Relaxed structures: MoMnInC

In MoMnInC, one Mn atom in 8 was replaced by Mg, V or Fe. All runs used one cell of 32 atoms, in which the atoms and the lattice relaxed.

MoMnInC (P-3m1), spin-polarized, relaxed in r2SCAN:
{"group": "P-3m1", "cell": {"a": 3.068, "c": 13.479}, "sites": [["C", "1a", 0, 0, 0], ["C", "1b", 0, 0, 0.5], ["In", "2d", "1/3", "2/3", 0.7401], ["Mn", "2d", "1/3", "2/3", 0.4286], ["Mo", "2d", "1/3", "2/3", 0.0855]]}

MoMnInC (P-3m1), spin-polarized, relaxed in PBEsol:
{"group": "P-3m1", "cell": {"a": 3.047, "c": 13.252}, "sites": [["C", "1a", 0, 0, 0], ["C", "1b", 0, 0, 0.5], ["In", "2d", "1/3", "2/3", 0.2636], ["Mn", "2d", "1/3", "2/3", 0.5696], ["Mo", "2d", "1/3", "2/3", 0.9136]]}

MoMnInC (P-3m1), spin-polarized, relaxed in HSE06 (doubtful):
{"group": "P-3m1", "cell": {"a": 3.087, "c": 13.739}, "sites": [["C", "1a", 0, 0, 0], ["C", "1b", 0, 0, 0.5], ["In", "2d", "1/3", "2/3", 0.7486], ["Mn", "2d", "1/3", "2/3", 0.4214], ["Mo", "2d", "1/3", "2/3", 0.0814]]}

Mg substituting for Mn in MoMnInC (P-3m1), 1 in 8, spin-polarized, relaxed in r2SCAN:
{"group": "P3m1", "cell": {"a": 6.164, "c": 13.547}, "sites": [["C", "1b", "1/3", "2/3", 0.4998], ["C", "1b", "1/3", "2/3", 0.9983], ["C", "3d", 0.3332, 0.1666, 0.9985], ["C", "3d", 0.3488, 0.1744, 0.5077], ["In", "1a", 0, 0, 0.7412], ["In", "1c", "2/3", "1/3", 0.2607], ["In", "3d", 0.1704, 0.3408, 0.2551], ["In", "3d", 0.5002, 0.0005, 0.7405], ["Mg", "1a", 0, 0, 0.4186], ["Mn", "1c", "2/3", "1/3", 0.5725], ["Mn", "3d", 0.1647, 0.3295, 0.5728], ["Mn", "3d", 0.501, 0.002, 0.4326], ["Mo", "1a", 0, 0, 0.0835], ["Mo", "1c", "2/3", "1/3", 0.914], ["Mo", "3d", 0.1665, 0.333, 0.914], ["Mo", "3d", 0.5002, 0.0005, 0.0827]]}

Mg substituting for Mn in MoMnInC (P-3m1), 1 in 8, spin-polarized, relaxed in PBEsol:
{"group": "P3m1", "cell": {"a": 6.108, "c": 13.36}, "sites": [["C", "1b", "1/3", "2/3", 0.5], ["C", "1b", "1/3", "2/3", 0.9981], ["C", "3d", 0.3329, 0.1664, 0.9985], ["C", "3d", 0.3488, 0.1744, 0.5084], ["In", "1a", 0, 0, 0.7367], ["In", "1c", "2/3", "1/3", 0.2649], ["In", "3d", 0.0005, 0.5002, 0.7376], ["In", "3d", 0.1714, 0.3428, 0.2576], ["Mg", "1a", 0, 0, 0.4187], ["Mn", "1c", "2/3", "1/3", 0.5741], ["Mn", "3d", 0.165, 0.3299, 0.5704], ["Mn", "3d", 0.5004, 0.0008, 0.4343], ["Mo", "1a", 0, 0, 0.0848], ["Mo", "1c", "2/3", "1/3", 0.9131], ["Mo", "3d", 0.1664, 0.3328, 0.913], ["Mo", "3d", 0.5002, 0.0003, 0.0835]]}

Mg substituting for Mn in MoMnInC (P-3m1), 1 in 8, spin-polarized, relaxed in HSE06 (doubtful):
{"group": "P3m1", "cell": {"a": 6.226, "c": 13.885}, "sites": [["C", "1b", "1/3", "2/3", 0.4976], ["C", "1b", "1/3", "2/3", 0.9987], ["C", "3d", 0.3335, 0.1668, 0.9985], ["C", "3d", 0.349, 0.1745, 0.5068], ["In", "1a", 0, 0, 0.7525], ["In", "1c", "2/3", "1/3", 0.2467], ["In", "3d", 0.1679, 0.3358, 0.2459], ["In", "3d", 0.5003, 0.0005, 0.7513], ["Mg", "1a", 0, 0, 0.4212], ["Mn", "1c", "2/3", "1/3", 0.5808], ["Mn", "3d", 0.1678, 0.3356, 0.5825], ["Mn", "3d", 0.5004, 0.0008, 0.4201], ["Mo", "1a", 0, 0, 0.0781], ["Mo", "1c", "2/3", "1/3", 0.9183], ["Mo", "3d", 0.1668, 0.3336, 0.9189], ["Mo", "3d", 0.5001, 0.0003, 0.0779]]}

V substituting for Mn in MoMnInC (P-3m1), 1 in 8, spin-polarized, relaxed in r2SCAN:
{"group": "P3m1", "cell": {"a": 6.146, "c": 13.636}, "sites": [["C", "1b", "1/3", "2/3", 0.4988], ["C", "1b", "1/3", "2/3", 0.9996], ["C", "3d", 0.3309, 0.1655, 0.5009], ["C", "3d", 0.3336, 0.1668, 0.9993], ["In", "1a", 0, 0, 0.7427], ["In", "1c", "2/3", "1/3", 0.2561], ["In", "3d", 0.1656, 0.3311, 0.2567], ["In", "3d", 0.5005, 0.001, 0.7428], ["Mn", "1c", "2/3", "1/3", 0.5735], ["Mn", "3d", 0.0005, 0.5003, 0.4246], ["Mn", "3d", 0.1711, 0.3422, 0.5767], ["Mo", "1a", 0, 0, 0.0828], ["Mo", "1c", "2/3", "1/3", 0.9152], ["Mo", "3d", 0.0001, 0.5001, 0.0835], ["Mo", "3d", 0.1668, 0.3337, 0.9151], ["V", "1a", 0, 0, 0.4321]]}

V substituting for Mn in MoMnInC (P-3m1), 1 in 8, spin-polarized, relaxed in PBEsol:
{"group": "P3m1", "cell": {"a": 6.103, "c": 13.272}, "sites": [["C", "1b", "1/3", "2/3", 0.5007], ["C", "1b", "1/3", "2/3", 0.9995], ["C", "3d", 0.3336, 0.1668, 0.9993], ["C", "3d", 0.3371, 0.1685, 0.5024], ["In", "1a", 0, 0, 0.7362], ["In", "1c", "2/3", "1/3", 0.2635], ["In", "3d", 0.0005, 0.5003, 0.7364], ["In", "3d", 0.1681, 0.3363, 0.2623], ["Mn", "1c", "2/3", "1/3", 0.5715], ["Mn", "3d", 0.0001, 0.5, 0.4312], ["Mn", "3d", 0.1677, 0.3355, 0.5694], ["Mo", "1a", 0, 0, 0.085], ["Mo", "1c", "2/3", "1/3", 0.9134], ["Mo", "3d", 0.1666, 0.3333, 0.9134], ["Mo", "3d", 0.5, 0.0001, 0.0855], ["V", "1a", 0, 0, 0.4303]]}

V substituting for Mn in MoMnInC (P-3m1), 1 in 8, spin-polarized, relaxed in HSE06:
{"group": "P3m1", "cell": {"a": 6.161, "c": 13.781}, "sites": [["C", "1b", "1/3", "2/3", 0], ["C", "1b", "1/3", "2/3", 0.4957], ["C", "3d", 0.3237, 0.1619, 0.4999], ["C", "3d", 0.3333, 0.1666, 0.9998], ["In", "1a", 0, 0, 0.7488], ["In", "1c", "2/3", "1/3", 0.2494], ["In", "3d", 0.1651, 0.3302, 0.2518], ["In", "3d", 0.5007, 0.0014, 0.7488], ["Mn", "1c", "2/3", "1/3", 0.5743], ["Mn", "3d", 0.1721, 0.3442, 0.5802], ["Mn", "3d", 0.5009, 0.0018, 0.4199], ["Mo", "1a", 0, 0, 0.0809], ["Mo", "1c", "2/3", "1/3", 0.9182], ["Mo", "3d", 0.1668, 0.3337, 0.9184], ["Mo", "3d", 0.5, 0.0001, 0.0813], ["V", "1a", 0, 0, 0.4326]]}

Fe substituting for Mn in MoMnInC (P-3m1), 1 in 8, spin-polarized, relaxed in r2SCAN:
{"group": "P3m1", "cell": {"a": 6.141, "c": 13.448}, "sites": [["C", "1b", "1/3", "2/3", 0.0007], ["C", "1b", "1/3", "2/3", 0.4997], ["C", "3d", 0.3334, 0.1667, 0.0002], ["C", "3d", 0.3364, 0.1682, 0.4989], ["Fe", "1a", 0, 0, 0.432], ["In", "1a", 0, 0, 0.7402], ["In", "1c", "2/3", "1/3", 0.2601], ["In", "3d", 0.0007, 0.5003, 0.7402], ["In", "3d", 0.1658, 0.3316, 0.2606], ["Mn", "1c", "2/3", "1/3", 0.5727], ["Mn", "3d", 0.001, 0.5005, 0.4274], ["Mn", "3d", 0.165, 0.3301, 0.5699], ["Mo", "1a", 0, 0, 0.0856], ["Mo", "1c", "2/3", "1/3", 0.9145], ["Mo", "3d", 0.1669, 0.3338, 0.9147], ["Mo", "3d", 0.5002, 0.0005, 0.0862]]}

Fe substituting for Mn in MoMnInC (P-3m1), 1 in 8, spin-polarized, relaxed in PBEsol:
{"group": "P3m1", "cell": {"a": 6.09, "c": 13.23}, "sites": [["C", "1b", "1/3", "2/3", 0.0005], ["C", "1b", "1/3", "2/3", 0.4992], ["C", "3d", 0.3335, 0.1667, 0.0002], ["C", "3d", 0.3339, 0.167, 0.4987], ["Fe", "1a", 0, 0, 0.4318], ["In", "1a", 0, 0, 0.7362], ["In", "1c", "2/3", "1/3", 0.2642], ["In", "3d", 0.0003, 0.5001, 0.7361], ["In", "3d", 0.166, 0.332, 0.2648], ["Mn", "1c", "2/3", "1/3", 0.5698], ["Mn", "3d", 0.0002, 0.5001, 0.4302], ["Mn", "3d", 0.1661, 0.3322, 0.5687], ["Mo", "1a", 0, 0, 0.0866], ["Mo", "1c", "2/3", "1/3", 0.9135], ["Mo", "3d", 0.1668, 0.3335, 0.9137], ["Mo", "3d", 0.5002, 0.0003, 0.087]]}

Fe substituting for Mn in MoMnInC (P-3m1), 1 in 8, spin-polarized, relaxed in HSE06 (doubtful):
{"group": "P3m1", "cell": {"a": 6.188, "c": 13.7}, "sites": [["C", "1b", "1/3", "2/3", 0.0005], ["C", "1b", "1/3", "2/3", 0.4995], ["C", "3d", 0.3333, 0.1666, 0.0003], ["C", "3d", 0.3382, 0.1691, 0.5006], ["Fe", "1a", 0, 0, 0.4243], ["In", "1a", 0, 0, 0.7502], ["In", "1c", "2/3", "1/3", 0.2497], ["In", "3d", 0.1659, 0.3318, 0.2521], ["In", "3d", 0.5001, 0.0001, 0.7488], ["Mn", "1c", "2/3", "1/3", 0.5774], ["Mn", "3d", 0.0005, 0.5003, 0.4193], ["Mn", "3d", 0.1639, 0.3279, 0.5775], ["Mo", "1a", 0, 0, 0.0817], ["Mo", "1c", "2/3", "1/3", 0.9188], ["Mo", "3d", 0.1668, 0.3335, 0.9189], ["Mo", "3d", 0.5001, 0.0002, 0.0818]]}
